Relaxed structures from a DFT study of Pd on Ga's site in Ga2O3 (R-3c)

They can include metastable forms and reference structures, such as a clean host or a free molecule. Learned potentials proposed many of the starting structures, and made any amorphous part.

A periodic cell (Ga75O114Pd, charge +1), relaxed in r2SCAN:
190
Lattice="7.4783 10.0743 4.4812 12.4638 -1.4392 -4.4812 -4.9855 11.5135 -4.4812" pbc="T T T"
O 8.249 8.499 -7.833
O 5.729 10.195 -7.833
O 8.457 11.529 -7.834
Pd 7.48 10.075 -6.871
Ga 7.487 7.146 -6.444
Ga 4.938 11.532 -6.444
Ga 10.011 11.545 -6.444
O 9.213 4.45 -5.606
O 6.498 5.75 -5.602
O 11.482 5.76 -5.601
O 4.233 7.07 -5.603
O 9.211 7.067 -5.603
O 6.735 8.738 -5.581
O 1.74 8.764 -5.601
O 11.703 8.765 -5.603
O 4.009 10.078 -5.603
O 9.008 10.099 -5.58
O 1.741 11.383 -5.606
O 6.692 11.387 -5.581
O 11.715 11.387 -5.602
O 4.223 13.086 -5.602
O 9.216 13.077 -5.604
O 6.5 14.387 -5.603
O 11.481 14.389 -5.606
O 9.213 15.698 -5.601
Ga 7.479 4.31 -4.773
Ga 12.464 4.319 -4.779
Ga 0.002 8.634 -4.779
Ga 4.948 8.638 -4.761
Ga 9.989 8.601 -4.761
Ga 2.486 12.956 -4.773
Ga 7.5 12.985 -4.762
Ga 12.47 12.957 -4.773
Ga 9.97 17.269 -4.779
Ga 12.448 1.451 -4.198
Ga 9.97 5.745 -4.186
Ga 4.986 5.756 -4.187
Ga -2.475 10.083 -4.198
Ga 2.484 10.082 -4.186
Ga 12.465 10.075 -4.186
Ga 4.985 14.393 -4.186
Ga 9.982 14.397 -4.186
Ga 12.463 18.69 -4.198
Ga 7.479 10.074 -4.071
O 8.462 -0.013 -3.37
O 10.721 1.302 -3.357
O 8.235 3.003 -3.362
O 13.216 3.005 -3.361
O 5.967 4.319 -3.362
O 10.952 4.313 -3.363
O 3.252 5.631 -3.361
O 8.235 5.624 -3.361
O 13.218 5.626 -3.361
O 0.756 7.329 -3.361
O 5.75 7.338 -3.376
O 10.724 7.32 -3.358
O -1.512 8.641 -3.362
O 3.471 8.641 -3.359
O 8.463 8.624 -3.361
O 13.441 8.636 -3.361
O 0.753 9.947 -3.363
O 5.732 9.948 -3.361
O 10.713 9.946 -3.376
O 3.246 11.645 -3.361
O 13.219 11.643 -3.361
O -1.741 11.653 -3.357
O 8.242 11.651 -3.361
O 5.973 12.94 -3.376
O 0.976 12.955 -3.362
O 10.955 12.955 -3.362
O -1.749 14.267 -3.369
O 3.25 14.261 -3.362
O 8.242 14.262 -3.359
O 13.225 14.265 -3.362
O 5.744 15.957 -3.361
O 10.731 15.963 -3.363
O 15.723 15.969 -3.37
O 8.462 17.269 -3.361
O 13.455 17.269 -3.358
O 10.733 18.578 -3.361
Ga 4.987 2.88 -2.538
Ga 9.97 2.884 -2.535
Ga 14.952 2.891 -2.54
Ga -2.479 7.194 -2.54
Ga 2.491 7.195 -2.533
Ga 7.479 7.182 -2.526
Ga 12.467 7.195 -2.533
Ga 0.006 11.512 -2.535
Ga 4.973 11.521 -2.526
Ga 9.984 11.521 -2.526
Ga 14.955 11.514 -2.538
Ga 2.494 15.829 -2.538
Ga 7.479 15.834 -2.533
Ga 12.461 15.827 -2.535
Ga 9.963 20.138 -2.54
Ga 4.99 0 -1.952
Ga 17.448 12.956 -1.952
Ga -0.002 17.267 -1.952
Ga 2.494 4.319 -1.945
Ga 7.478 4.314 -1.945
Ga 12.461 4.32 -1.948
Ga 0.004 8.636 -1.948
Ga 4.983 8.633 -1.933
Ga 9.975 8.633 -1.933
Ga 14.955 8.635 -1.945
Ga 2.49 12.955 -1.945
Ga 7.478 12.957 -1.933
Ga 12.467 12.954 -1.945
Ga 4.987 17.269 -1.945
Ga 9.971 17.267 -1.948
O 4.235 1.567 -1.123
O 1.509 2.875 -1.116
O 6.496 2.879 -1.12
O -0.759 4.187 -1.121
O 4.229 4.187 -1.12
O 9.216 4.188 -1.122
O 1.736 5.886 -1.12
O 6.721 5.886 -1.123
O 11.707 5.886 -1.121
O 16.695 5.884 -1.121
O 4.005 7.195 -1.121
O 8.99 7.195 -1.118
O 13.977 7.195 -1.12
O 1.737 8.506 -1.121
O 6.725 8.508 -1.126
O 11.709 8.505 -1.121
O 16.699 8.504 -1.116
O 4.229 10.205 -1.119
O 9.212 10.204 -1.126
O 14.202 10.203 -1.12
O 1.512 11.513 -1.121
O 6.499 11.51 -1.126
O 11.484 11.512 -1.122
O 16.467 11.519 -1.122
O 4.231 12.824 -1.122
O 9.216 12.823 -1.119
O 14.201 12.821 -1.12
O 1.738 14.522 -1.12
O 6.722 14.522 -1.122
O 11.708 14.522 -1.121
O 4.005 15.833 -1.12
O 8.992 15.831 -1.121
O 1.733 17.136 -1.123
O 6.723 17.142 -1.12
O 4.228 18.844 -1.116
O 6.499 20.152 -1.121
Ga 2.505 1.437 -0.32
Ga 4.984 5.756 -0.296
Ga 9.972 5.755 -0.292
Ga 2.492 10.075 -0.292
Ga 7.479 10.074 -0.288
Ga 12.466 10.073 -0.297
Ga 17.446 10.085 -0.32
Ga 4.986 14.395 -0.297
Ga 9.972 14.393 -0.292
Ga 2.485 18.7 -0.32
Ga 4.986 2.883 0.292
Ga 2.49 7.198 0.296
Ga 7.479 7.194 0.298
Ga 12.464 7.192 0.296
Ga 4.984 11.514 0.298
Ga 9.973 11.515 0.297
Ga 14.953 11.512 0.292
Ga 2.497 15.829 0.292
Ga 7.482 15.833 0.296
O 5.74 4.447 1.119
O 3.473 5.759 1.119
O 8.46 5.757 1.123
O 5.743 7.068 1.12
O 10.727 7.065 1.122
O 3.248 8.766 1.122
O 8.232 8.765 1.123
O 13.218 8.763 1.12
O 5.968 10.076 1.123
O 10.951 10.074 1.119
O 3.249 11.384 1.123
O 8.236 11.382 1.123
O 13.221 11.383 1.119
O 5.743 13.082 1.119
O 10.727 13.083 1.123
O 3.475 14.393 1.119
O 8.461 14.392 1.122
O 5.745 15.701 1.119
Ga 4.986 8.636 1.94
Ga 9.971 8.635 1.939
Ga 7.479 12.953 1.94
Ga 7.479 10.074 2.537
O 6.499 8.636 3.367
O 9.214 9.945 3.366
O 6.723 11.641 3.366

A periodic cell (Ga75O114Pd, atomic moments summing to 1 μB), relaxed in r2SCAN:
190
Lattice="7.4783 10.0743 4.4812 12.4638 -1.4392 -4.4812 -4.9855 11.5135 -4.4812" pbc="T T T"
O 8.264 8.462 -7.861
O 5.573 10.229 -7.892
O 8.5 11.558 -7.859
Pd 7.485 10.071 -6.932
Ga 4.95 11.513 -6.467
Ga 7.493 7.167 -6.44
Ga 9.992 11.514 -6.416
O 9.214 4.446 -5.603
O 6.499 5.752 -5.603
O 11.487 5.755 -5.601
O 4.229 7.069 -5.602
O 9.224 7.068 -5.597
O 6.737 8.726 -5.573
O 1.734 8.762 -5.602
O 11.728 8.758 -5.593
O 3.997 10.074 -5.6
O 1.729 11.383 -5.598
O 6.699 11.398 -5.594
O 11.73 11.385 -5.598
O 4.224 13.079 -5.605
O 9.218 13.083 -5.599
O 6.498 14.391 -5.6
O 11.484 14.391 -5.6
O 9.212 15.696 -5.603
O 9.098 10.118 -5.449
Ga 7.479 4.316 -4.774
Ga 12.463 4.314 -4.777
Ga 0.002 8.633 -4.777
Ga 4.97 8.64 -4.77
Ga 2.489 12.951 -4.779
Ga 7.49 12.97 -4.768
Ga 12.471 12.956 -4.776
Ga 9.961 17.264 -4.778
Ga 10.01 8.615 -4.743
Ga 12.444 1.442 -4.194
Ga 9.97 5.749 -4.186
Ga 4.985 5.758 -4.189
Ga -2.473 10.077 -4.195
Ga 2.49 10.077 -4.189
Ga 12.474 10.076 -4.181
Ga 4.985 14.387 -4.191
Ga 9.976 14.392 -4.185
Ga 12.436 18.699 -4.197
Ga 7.514 10.071 -4.14
O 8.403 0.022 -3.361
O 10.716 1.315 -3.364
O 8.228 3.012 -3.362
O 13.216 3.008 -3.363
O 5.963 4.32 -3.361
O 10.949 4.314 -3.362
O 3.251 5.629 -3.361
O 8.234 5.625 -3.359
O 13.219 5.624 -3.361
O 0.76 7.324 -3.362
O 5.746 7.327 -3.365
O 10.729 7.314 -3.351
O -1.503 8.632 -3.362
O 3.476 8.638 -3.36
O 13.445 8.628 -3.361
O 0.759 9.944 -3.361
O 5.754 9.943 -3.367
O 3.252 11.642 -3.362
O 13.223 11.649 -3.361
O 5.969 12.947 -3.368
O 0.983 12.952 -3.361
O 10.954 12.95 -3.361
O -1.727 14.267 -3.354
O 3.25 14.261 -3.364
O 8.238 14.265 -3.358
O 13.222 14.266 -3.362
O 5.738 15.955 -3.358
O 10.727 15.959 -3.361
O 15.72 15.957 -3.362
O 8.45 17.264 -3.361
O 13.444 17.276 -3.358
O 10.7 18.569 -3.364
O 8.468 8.622 -3.335
O 10.76 9.934 -3.315
O -1.735 11.641 -3.347
O 8.235 11.657 -3.344
Ga 4.98 2.883 -2.531
Ga 9.967 2.878 -2.536
Ga 14.953 2.878 -2.538
Ga -2.483 7.194 -2.535
Ga 2.496 7.195 -2.534
Ga 7.48 7.188 -2.526
Ga 12.465 7.19 -2.528
Ga 0.008 11.51 -2.531
Ga 4.987 11.509 -2.538
Ga 9.981 11.511 -2.528
Ga 14.955 11.512 -2.537
Ga 2.495 15.828 -2.534
Ga 7.474 15.83 -2.532
Ga 12.463 15.833 -2.537
Ga 9.958 20.147 -2.541
Ga 14.941 8.635 -1.956
Ga 4.982 0.002 -1.946
Ga 2.492 4.319 -1.947
Ga 7.476 4.315 -1.947
Ga 12.46 4.316 -1.949
Ga 0.007 8.632 -1.948
Ga 4.989 8.631 -1.943
Ga 9.972 8.631 -1.925
Ga 2.497 12.952 -1.949
Ga 7.48 12.953 -1.939
Ga 12.462 12.955 -1.947
Ga 17.447 12.951 -1.946
Ga -0.002 17.268 -1.945
Ga 4.985 17.267 -1.945
Ga 9.968 17.268 -1.95
O 16.666 8.497 -1.159
O 4.227 1.569 -1.116
O 1.511 2.883 -1.127
O 6.495 2.879 -1.119
O -0.759 4.189 -1.124
O 4.228 4.188 -1.119
O 9.213 4.185 -1.121
O 1.736 5.886 -1.12
O 6.721 5.884 -1.12
O 11.704 5.879 -1.118
O 16.684 5.881 -1.122
O 4.008 7.192 -1.123
O 8.99 7.19 -1.109
O 13.969 7.191 -1.121
O 1.741 8.502 -1.125
O 6.722 8.503 -1.116
O 11.707 8.496 -1.109
O 4.233 10.201 -1.126
O 9.212 10.204 -1.113
O 14.187 10.206 -1.129
O 1.521 11.512 -1.121
O 6.498 11.512 -1.121
O 11.483 11.519 -1.112
O 16.458 11.515 -1.125
O 4.234 12.824 -1.126
O 9.217 12.824 -1.116
O 14.197 12.827 -1.12
O 1.742 14.522 -1.121
O 6.722 14.52 -1.121
O 11.707 14.524 -1.121
O 4.006 15.83 -1.12
O 8.991 15.83 -1.12
O 1.736 17.141 -1.119
O 6.722 17.139 -1.119
O 4.229 18.835 -1.125
O 6.498 20.148 -1.119
Ga 2.492 1.444 -0.297
Ga 4.984 5.754 -0.293
Ga 9.971 5.751 -0.29
Ga 2.497 10.07 -0.298
Ga 7.476 10.074 -0.287
Ga 12.458 10.072 -0.294
Ga 17.422 10.062 -0.315
Ga 4.986 14.392 -0.294
Ga 9.971 14.393 -0.293
Ga 2.485 18.715 -0.308
Ga 4.987 2.879 0.298
Ga 2.49 7.192 0.294
Ga 7.477 7.193 0.301
Ga 12.461 7.191 0.299
Ga 4.983 11.515 0.292
Ga 9.97 11.516 0.3
Ga 14.934 11.524 0.291
Ga 2.496 15.831 0.294
Ga 7.48 15.832 0.296
O 5.743 4.448 1.122
O 3.472 5.754 1.12
O 8.457 5.752 1.122
O 5.739 7.066 1.123
O 10.725 7.063 1.124
O 3.244 8.759 1.108
O 8.229 8.763 1.125
O 13.208 8.764 1.122
O 5.964 10.076 1.118
O 10.945 10.072 1.123
O 3.245 11.386 1.11
O 8.233 11.383 1.123
O 13.203 11.389 1.121
O 5.741 13.083 1.119
O 10.724 13.086 1.122
O 3.474 14.392 1.119
O 8.457 14.393 1.119
O 5.744 15.701 1.12
Ga 4.977 8.639 1.94
Ga 9.965 8.634 1.946
Ga 7.477 12.95 1.945
Ga 7.474 10.076 2.545
O 6.487 8.64 3.362
O 9.215 9.944 3.365
O 6.715 11.645 3.36

A periodic cell (Ga75O114Pd, charge +2, atomic moments summing to 0.9 μB), relaxed in r2SCAN:
190
Lattice="7.4783 10.0743 4.4812 12.4638 -1.4392 -4.4812 -4.9855 11.5135 -4.4812" pbc="T T T"
O 8.252 8.513 -7.837
O 5.741 10.185 -7.841
O 8.44 11.524 -7.838
Pd 7.479 10.074 -6.879
Ga 7.479 7.137 -6.442
Ga 4.935 11.542 -6.442
Ga 10.023 11.539 -6.441
O 9.213 4.453 -5.61
O 6.494 5.745 -5.603
O 11.481 5.76 -5.605
O 4.235 7.069 -5.607
O 9.208 7.072 -5.612
O 6.737 8.736 -5.587
O 1.743 8.766 -5.605
O 11.703 8.767 -5.607
O 4.015 10.077 -5.615
O 9.008 10.101 -5.584
O 1.745 11.383 -5.609
O 6.691 11.382 -5.586
O 11.722 11.385 -5.603
O 4.222 13.091 -5.603
O 9.213 13.07 -5.615
O 6.5 14.386 -5.607
O 11.479 14.385 -5.611
O 9.215 15.695 -5.605
Ga 7.479 4.308 -4.775
Ga 12.465 4.321 -4.782
Ga 0.004 8.634 -4.783
Ga 4.949 8.636 -4.763
Ga 9.989 8.602 -4.763
Ga 2.486 12.957 -4.774
Ga 7.499 12.983 -4.763
Ga 12.473 12.957 -4.774
Ga 9.968 17.268 -4.782
Ga 12.443 1.455 -4.205
Ga 9.97 5.744 -4.188
Ga 4.984 5.755 -4.188
Ga -2.466 10.084 -4.201
Ga 2.484 10.082 -4.189
Ga 12.467 10.073 -4.187
Ga 4.985 14.393 -4.187
Ga 9.983 14.396 -4.188
Ga 12.46 18.684 -4.203
Ga 7.479 10.074 -4.065
O 8.467 -0.016 -3.375
O 10.719 1.298 -3.359
O 8.235 3.003 -3.364
O 13.215 3.002 -3.365
O 5.967 4.318 -3.363
O 10.952 4.312 -3.366
O 3.251 5.63 -3.362
O 8.236 5.624 -3.365
O 13.218 5.624 -3.363
O 0.756 7.329 -3.364
O 5.75 7.338 -3.38
O 10.723 7.319 -3.363
O -1.512 8.641 -3.363
O 3.471 8.642 -3.363
O 8.463 8.623 -3.365
O 13.441 8.634 -3.362
O 0.753 9.947 -3.367
O 5.731 9.947 -3.366
O 10.713 9.946 -3.379
O 3.248 11.643 -3.366
O 13.219 11.642 -3.363
O -1.742 11.658 -3.36
O 8.243 11.651 -3.365
O 5.973 12.938 -3.379
O 0.978 12.954 -3.364
O 10.954 12.954 -3.366
O -1.753 14.261 -3.374
O 3.251 14.261 -3.363
O 8.243 14.26 -3.364
O 13.224 14.264 -3.364
O 5.744 15.957 -3.362
O 10.731 15.963 -3.368
O 15.722 15.974 -3.374
O 8.463 17.268 -3.363
O 13.459 17.267 -3.361
O 10.733 18.577 -3.365
Ga 4.987 2.879 -2.541
Ga 9.97 2.886 -2.538
Ga 14.951 2.888 -2.545
Ga -2.479 7.194 -2.545
Ga 2.492 7.195 -2.536
Ga 7.478 7.181 -2.529
Ga 12.467 7.192 -2.536
Ga 0.009 11.511 -2.538
Ga 4.974 11.519 -2.529
Ga 9.984 11.521 -2.529
Ga 14.955 11.512 -2.542
Ga 2.495 15.827 -2.54
Ga 7.481 15.832 -2.536
Ga 12.459 15.824 -2.538
Ga 9.965 20.137 -2.545
Ga 4.993 -0.003 -1.956
Ga 12.461 4.319 -1.951
Ga 0.004 8.638 -1.95
Ga 17.448 12.959 -1.958
Ga -0.004 17.264 -1.956
Ga 9.972 17.267 -1.95
Ga 2.494 4.32 -1.947
Ga 7.477 4.315 -1.947
Ga 4.983 8.633 -1.936
Ga 9.975 8.634 -1.936
Ga 14.955 8.634 -1.947
Ga 2.491 12.955 -1.947
Ga 7.479 12.954 -1.936
Ga 12.467 12.953 -1.948
Ga 4.987 17.268 -1.946
O 4.241 1.566 -1.127
O 1.508 2.872 -1.116
O 6.497 2.88 -1.122
O -0.759 4.186 -1.123
O 4.228 4.185 -1.12
O 9.216 4.188 -1.124
O 1.736 5.886 -1.122
O 6.721 5.887 -1.125
O 11.707 5.885 -1.123
O 16.697 5.883 -1.122
O 4.005 7.196 -1.124
O 8.99 7.195 -1.122
O 13.977 7.194 -1.123
O 1.738 8.506 -1.123
O 6.726 8.507 -1.127
O 11.707 8.504 -1.123
O 16.701 8.503 -1.115
O 4.231 10.204 -1.12
O 9.212 10.205 -1.128
O 14.204 10.203 -1.121
O 1.513 11.512 -1.125
O 6.499 11.509 -1.127
O 11.483 11.512 -1.125
O 16.466 11.523 -1.127
O 4.232 12.823 -1.124
O 9.217 12.822 -1.12
O 14.201 12.82 -1.121
O 1.739 14.522 -1.122
O 6.724 14.521 -1.124
O 11.707 14.521 -1.125
O 4.005 15.834 -1.121
O 8.992 15.83 -1.124
O 1.73 17.132 -1.127
O 6.724 17.141 -1.122
O 4.228 18.846 -1.113
O 6.499 20.152 -1.124
Ga 2.516 1.441 -0.329
Ga 4.983 5.756 -0.302
Ga 9.972 5.755 -0.295
Ga 2.493 10.074 -0.295
Ga 7.479 10.074 -0.291
Ga 12.467 10.072 -0.301
Ga 17.437 10.09 -0.329
Ga 4.987 14.394 -0.302
Ga 9.973 14.392 -0.295
Ga 2.485 18.689 -0.328
Ga 4.987 2.882 0.291
Ga 2.49 7.198 0.293
Ga 7.479 7.194 0.295
Ga 12.464 7.191 0.294
Ga 4.984 11.513 0.295
Ga 9.972 11.515 0.294
Ga 14.952 11.511 0.29
Ga 2.496 15.827 0.29
Ga 7.483 15.833 0.294
O 5.74 4.447 1.116
O 3.473 5.758 1.117
O 8.46 5.757 1.122
O 5.742 7.068 1.118
O 10.727 7.063 1.121
O 3.248 8.766 1.121
O 8.234 8.765 1.123
O 13.219 8.763 1.115
O 5.969 10.075 1.124
O 10.948 10.074 1.119
O 3.25 11.382 1.122
O 8.236 11.382 1.123
O 13.221 11.381 1.116
O 5.744 13.081 1.117
O 10.726 13.082 1.122
O 3.475 14.393 1.116
O 8.462 14.393 1.121
O 5.745 15.701 1.116
Ga 4.985 8.635 1.935
Ga 9.972 8.633 1.937
Ga 7.48 12.954 1.933
Ga 7.479 10.076 2.535
O 6.504 8.633 3.366
O 9.213 9.949 3.37
O 6.718 11.64 3.366

A periodic cell (Ga31O48Pd, charge +2, net moment 1 μB), relaxed in HSE06:
80
Lattice="-4.9855 -8.6352 0 -9.971 0 0 -4.9855 -2.8784 -8.9624" pbc="T T T"
Ga -14.977 -8.622 -8.674
Ga -9.989 -8.64 -8.655
Ga -7.517 -4.428 -8.745
Ga -12.449 -4.301 -8.675
O -13.942 -10.074 -7.865
O -16.704 -8.76 -7.851
O -14.195 -7.056 -7.853
O -11.481 -5.746 -7.851
O -9.204 -4.455 -7.86
O -9.002 -10.088 -7.817
O -11.732 -8.789 -7.836
O -9.226 -7.072 -7.846
O -6.492 -5.77 -7.849
O -14.176 -4.438 -7.807
O -6.607 -2.874 -7.838
O -11.7 -2.732 -7.849
Ga -9.955 -2.89 -7.05
Ga -12.45 -7.166 -7.025
Ga -7.494 -7.192 -7.018
Pd -4.967 -2.889 -6.841
Ga -17.386 -10.035 -6.445
Ga -12.525 -9.96 -6.401
Ga -14.944 -5.821 -6.437
Ga -9.966 -5.757 -6.427
O -8.382 -2.876 -5.695
O -15.674 -10.204 -5.613
O -10.758 -10.2 -5.603
O -13.251 -8.456 -5.583
O -8.23 -8.512 -5.604
O -15.944 -7.202 -5.598
O -10.952 -7.195 -5.61
O -13.215 -5.88 -5.603
O -8.229 -5.881 -5.608
O -10.714 -4.177 -5.614
O -5.697 -4.215 -5.575
O -13.436 -2.841 -5.593
Ga -9.947 -8.595 -4.769
Ga -12.442 -4.349 -4.771
Ga -7.507 -4.313 -4.772
Ga -14.974 -8.625 -4.749
Ga -12.473 -7.198 -4.174
Ga -7.472 -7.183 -4.188
Ga -9.997 -2.867 -4.193
Ga -4.986 -2.876 -4.027
O -11.478 -8.643 -3.384
O -6.501 -8.626 -3.355
O -9.204 -7.318 -3.357
O -11.716 -5.627 -3.363
O -6.719 -5.611 -3.37
O -8.997 -4.292 -3.391
O -4.002 -4.328 -3.354
O -11.73 -3.006 -3.39
O -6.737 -2.996 -3.359
O -9.221 -1.314 -3.372
O -4.224 -1.294 -3.356
O -14.21 -7.322 -3.333
Ga -9.976 -5.744 -2.564
Ga -2.48 -1.436 -2.567
Ga -4.994 -5.761 -2.532
Ga -7.495 -1.416 -2.536
Ga -14.964 -8.637 -1.931
Ga -9.971 -8.634 -1.935
Ga -12.476 -4.339 -1.936
Ga -7.486 -4.287 -1.949
O -8.491 -5.708 -1.15
O -3.279 -2.766 -1.151
O -13.226 -8.765 -1.118
O -8.223 -8.764 -1.095
O -10.72 -7.064 -1.127
O -5.782 -7.11 -1.058
O -13.468 -5.777 -1.106
O -5.76 -4.47 -1.12
O -10.743 -4.449 -1.133
O -8.245 -2.735 -1.113
O -10.96 -1.453 -1.122
O -5.967 -1.442 -1.131
Ga -7.555 -7.126 -0.377
Ga -12.451 -7.203 -0.327
Ga -9.977 -2.894 -0.322
Ga -5.015 -2.895 -0.296

A periodic cell (Ga31O48Pd, charge +1), relaxed in HSE06:
80
Lattice="-4.9855 -8.6352 0 -9.971 0 0 -4.9855 -2.8784 -8.9624" pbc="T T T"
Ga -14.954 -8.636 -8.677
Ga -9.982 -8.63 -8.675
Ga -12.45 -4.31 -8.675
Ga -7.475 -4.333 -8.675
O -13.972 -10.083 -7.854
O -16.697 -8.76 -7.855
O -14.192 -7.061 -7.855
O -9.001 -10.075 -7.833
O -11.71 -8.769 -7.846
O -9.217 -7.068 -7.847
O -11.481 -5.753 -7.849
O -6.487 -5.76 -7.847
O -14.191 -4.438 -7.83
O -9.207 -4.449 -7.847
O -6.712 -2.761 -7.832
O -11.708 -2.74 -7.846
Ga -12.45 -7.193 -7.026
Ga -7.485 -7.189 -7.026
Ga -9.971 -2.891 -7.026
Pd -4.981 -2.879 -6.861
Ga -12.509 -10.058 -6.448
Ga -17.408 -10.043 -6.449
Ga -14.946 -5.809 -6.447
Ga -9.969 -5.759 -6.432
O -15.702 -10.204 -5.608
O -10.747 -10.21 -5.599
O -13.225 -8.503 -5.607
O -8.231 -8.51 -5.608
O -15.936 -7.205 -5.606
O -10.947 -7.2 -5.607
O -13.219 -5.89 -5.608
O -8.23 -5.886 -5.608
O -10.73 -4.193 -5.609
O -5.723 -4.205 -5.598
O -13.437 -2.858 -5.596
O -8.457 -2.878 -5.608
Ga -14.954 -8.637 -4.768
Ga -9.947 -8.607 -4.769
Ga -12.446 -4.353 -4.768
Ga -7.513 -4.316 -4.768
Ga -12.461 -7.209 -4.189
Ga -7.466 -7.191 -4.189
Ga -9.978 -2.873 -4.189
Ga -4.983 -2.879 -4.065
O -11.471 -8.65 -3.382
O -6.495 -8.632 -3.362
O -14.194 -7.327 -3.361
O -9.203 -7.324 -3.363
O -11.71 -5.636 -3.362
O -6.714 -5.612 -3.381
O -8.994 -4.311 -3.363
O -4.001 -4.329 -3.361
O -11.719 -3.009 -3.381
O -6.729 -3.005 -3.36
O -9.217 -1.311 -3.361
O -4.218 -1.304 -3.36
Ga -9.969 -5.758 -2.548
Ga -4.987 -5.771 -2.537
Ga -7.485 -1.431 -2.537
Ga -2.477 -1.438 -2.537
Ga -14.954 -8.637 -1.941
Ga -9.962 -8.636 -1.937
Ga -12.464 -4.326 -1.936
Ga -7.481 -4.314 -1.936
O -13.216 -8.767 -1.123
O -8.225 -8.767 -1.115
O -10.722 -7.071 -1.129
O -5.743 -7.07 -1.124
O -13.446 -5.766 -1.114
O -8.459 -5.755 -1.129
O -10.727 -4.455 -1.13
O -5.74 -4.448 -1.129
O -3.249 -2.755 -1.129
O -8.237 -2.744 -1.115
O -10.949 -1.443 -1.123
O -5.961 -1.441 -1.128
Ga -12.453 -7.203 -0.32
Ga -7.477 -7.188 -0.32
Ga -9.978 -2.886 -0.321
Ga -4.983 -2.88 -0.296

A periodic cell (Ga31O48Pd, net moment 1 μB), relaxed in HSE06:
80
Lattice="-4.9855 -8.6352 0 -9.971 0 0 -4.9855 -2.8784 -8.9624" pbc="T T T"
Ga -14.967 -8.626 -8.669
Ga -9.98 -8.638 -8.67
Ga -12.451 -4.316 -8.675
Ga -7.497 -4.322 -8.675
O -8.96 -10.048 -7.856
O -14.176 -4.472 -7.858
O -6.876 -2.723 -7.895
O -14.024 -10.053 -7.844
O -16.691 -8.755 -7.842
O -11.71 -8.758 -7.85
O -14.195 -7.063 -7.848
O -9.217 -7.067 -7.846
O -11.484 -5.76 -7.849
O -6.499 -5.753 -7.845
O -9.232 -4.451 -7.847
O -11.712 -2.752 -7.832
Ga -12.456 -7.196 -7.024
Ga -7.48 -7.195 -7.025
Ga -9.971 -2.88 -7.02
Pd -4.978 -2.887 -6.933
Ga -12.493 -10.076 -6.471
Ga -17.43 -10.071 -6.421
Ga -14.941 -5.789 -6.446
Ga -9.966 -5.758 -6.436
O -15.699 -10.207 -5.595
O -10.739 -10.2 -5.615
O -13.217 -8.51 -5.61
O -8.232 -8.505 -5.604
O -15.931 -7.201 -5.605
O -10.945 -7.197 -5.607
O -13.212 -5.889 -5.602
O -8.226 -5.885 -5.609
O -10.711 -4.198 -5.596
O -5.72 -4.218 -5.589
O -8.454 -2.879 -5.6
O -13.341 -2.841 -5.462
Ga -14.948 -8.637 -4.777
Ga -9.957 -8.623 -4.78
Ga -12.428 -4.342 -4.755
Ga -7.487 -4.315 -4.776
Ga -12.462 -7.204 -4.194
Ga -7.469 -7.195 -4.191
Ga -9.965 -2.874 -4.184
Ga -4.95 -2.885 -4.141
O -11.48 -8.644 -3.378
O -6.491 -8.635 -3.367
O -14.192 -7.328 -3.364
O -9.211 -7.318 -3.376
O -11.701 -5.635 -3.361
O -6.714 -5.625 -3.369
O -8.982 -4.319 -3.362
O -6.707 -3.011 -3.372
O -9.21 -1.308 -3.36
O -4.232 -1.299 -3.36
O -3.992 -4.331 -3.343
O -11.676 -3.015 -3.319
Ga -9.965 -5.76 -2.538
Ga -4.98 -5.767 -2.535
Ga -7.477 -1.446 -2.545
Ga -2.488 -1.436 -2.543
Ga -9.983 -8.637 -1.953
Ga -14.952 -8.636 -1.939
Ga -12.46 -4.317 -1.93
Ga -7.473 -4.325 -1.945
O -8.255 -8.772 -1.163
O -13.213 -8.768 -1.125
O -10.74 -7.071 -1.132
O -5.743 -7.069 -1.127
O -13.441 -5.756 -1.123
O -8.459 -5.764 -1.128
O -5.74 -4.452 -1.123
O -10.719 -4.449 -1.115
O -8.233 -2.756 -1.136
O -3.255 -2.75 -1.117
O -10.954 -1.43 -1.116
O -5.973 -1.445 -1.125
Ga -12.467 -7.197 -0.297
Ga -7.495 -7.215 -0.316
Ga -9.971 -2.868 -0.308
Ga -4.99 -2.884 -0.296
